MgSc5Ir4 (P4/mmm)

The starting structure is a calculated one from the Alexandria database (agm003646866).

How was it computed?
r2SCAN: meta-GGA DFT (our DFT code), gave the structure
PBEsol: plane-wave DFT (our DFT code), relaxed for itself
PET-MAD-S 1.6: machine-learned potential, relaxed for itself

Computing times, on virtual CPUs of a shared AMD EPYC server
Method | k-points | One run
r2SCAN (our DFT code) | 11×11×2 | 55 s on 1 CPU
r2SCAN (VASP) | 11×11×2 | not given
PBEsol (our DFT code) | 11×11×2 | 41 s on 1 CPU
r2SCAN-L (VASP) | 11×11×2 | not given
r2SCAN+SOC (our DFT code) | 11×11×2 | 65 s on 2 CPUs
HSE06 (our DFT code) | 10×10×2 | 38 s on 6 CPUs
HSEsol (our DFT code) | 10×10×2 | 40 s on 6 CPUs
PET-MAD-S 1.6 | n/a | under 1 s on 1 CPU
One run is the wall time to compute the 10-atom cell from scratch, at fixed geometry with those k-points, plus any analysis of its bands, orbitals and charges, which differs between methods.

The density of states is a broadened average over interpolated bands, and can be 20% or more from the value at the Fermi level itself.

Where are the atoms?
The crystal is tetragonal (P4/mmm). Its primitive cell in extended XYZ format, in Å:
10
Lattice="3.1552 0 0 0 3.1552 0 0 0 18.4397" pbc="T T T"
Mg 1.578 1.578 9.22
Sc 0 0 0
Sc 0 0 3.291
Sc 0 0 15.149
Sc 0 0 6.602
Sc 0 0 11.837
Ir 1.578 1.578 1.658
Ir 1.578 1.578 16.782
Ir 1.578 1.578 5.014
Ir 1.578 1.578 13.425

What does the calculation predict?
Property | Method and value
Formation energy (eV/atom) | r2SCAN gives −0.943, PBEsol gives −0.829, PET-MAD-S 1.6 gives −0.930
Volume per atom (Å³) | r2SCAN gives 18.36, PBEsol gives 17.92, PET-MAD-S 1.6 gives 18.21
Bulk modulus (GPa) | PBEsol gives 103, PET-MAD-S 1.6 gives 87
Density of states at E_F (states/eV per atom) | r2SCAN gives 0.30, PBEsol gives 0.36
Shear modulus (GPa) | PBEsol gives 59, PET-MAD-S 1.6 gives 41
Debye temperature from elasticity (K) | PBEsol gives 317, PET-MAD-S 1.6 gives 264
Highest phonon at Γ (cm⁻¹) | PBEsol gives 345, PET-MAD-S 1.6 gives 337

It has no band gap in r2SCAN, and the states at the Fermi level are mainly Sc d and Ir d. It has none in HSE06 or HSEsol either.

What is known of its stability?
At 0 K, PBEsol finds no imaginary vibration at the zone centre.